Relaxed structures: GaAlSb2

Films of GaAlSb2 with (010) faces were cut to different thicknesses. Each has the bulk's composition, and bare surfaces. Indices refer to the conventional cell of the ordered crystal (Cm). The in-plane lattice was held at the bulk's, and all atoms relaxed.

The (010) surface of GaAlSb2 (Cm), 5.6 Å film, relaxed in PBE (VASP):
8
Lattice="6.3061 -0.0219 0 -3.1533 5.4418 0 0 0 15.7986" pbc="T T F"
Sb 4.692 2.224 6.127
Sb -0.357 5.229 6.127
Ga 2.167 3.726 7.001
Al 0.591 1.016 7.344
Al -0.986 3.737 8.454
Ga 3.744 1.005 8.798
Sb 1.22 2.508 9.672
Sb 3.115 4.945 9.672

The (010) surface of GaAlSb2 (Cm), 8.4 Å film, relaxed in PBE (VASP):
12
Lattice="6.3061 -0.0219 0 -3.1533 5.4418 0 0 0 18.5972" pbc="T T F"
Sb 2.995 0.024 6.004
Sb 4.695 2.319 6.453
Ga 2.287 4.103 6.601
Al 0.8 1.184 7.084
Ga 3.191 0.156 9.299
Al 4.574 2.397 9.299
Sb 1.111 2.91 9.299
Sb -2.842 4.979 9.299
Al 0.8 1.184 11.513
Ga 2.287 4.103 11.996
Sb 4.695 2.319 12.145
Sb 2.995 0.024 12.593

The (010) surface of GaAlSb2 (Cm), 11.2 Å film, relaxed in PBE (VASP):
16
Lattice="6.3061 -0.0219 0 -3.1533 5.4418 0 0 0 21.3959" pbc="T T F"
Sb 3.044 0.089 6.056
Sb 4.761 2.431 6.141
Ga 2.135 3.752 6.839
Al 0.772 1.282 7.137
Ga 3.535 0.66 8.776
Al -1.402 2.978 8.996
Sb 3.177 5.112 9.395
Sb 1.318 2.644 9.59
Sb -0.259 5.365 11.806
Sb 4.753 2.391 12.001
Al 0.174 0.257 12.4
Ga 1.959 3.381 12.62
Al -0.804 4.002 14.259
Ga 3.712 1.031 14.557
Sb 1.467 2.81 15.34
Sb 3.185 5.152 15.255
